Relaxed structures: TiSi

Biaxial strain was applied to TiSi in the (001) plane. Positive strain is tensile. The atoms and the rest of the lattice relaxed, so that the only stress is the imposed one.

TiSi (Cmmm), -1.5% biaxial strain in the (001) plane, relaxed in LDA (VASP):
{"group": "Cmmm", "cell": {"a": 3.533, "b": 4.026, "c": 3.815}, "sites": [["Si", "2d", 0, 0, 0.5], ["Ti", "2b", 0, 0.5, 0]]}

TiSi (Cmmm), +1.5% biaxial strain in the (001) plane, relaxed in LDA (VASP):
{"group": "Cmmm", "cell": {"a": 3.641, "b": 4.148, "c": 3.716}, "sites": [["Si", "2d", 0, 0, 0.5], ["Ti", "2b", 0, 0.5, 0]]}

TiSi (Cmmm), +3% biaxial strain in the (001) plane, relaxed in LDA (VASP):
{"group": "Cmmm", "cell": {"a": 3.695, "b": 4.21, "c": 3.672}, "sites": [["Si", "2d", 0, 0, 0.5], ["Ti", "2b", 0, 0.5, 0]]}

TiSi (Cmmm), +3% biaxial strain in the (001) plane, other dimensions held, relaxed in LDA (VASP):
{"group": "Cmmm", "cell": {"a": 3.695, "b": 4.21, "c": 3.766}, "sites": [["Si", "2d", 0, 0, 0.5], ["Ti", "2b", 0, 0.5, 0]]}
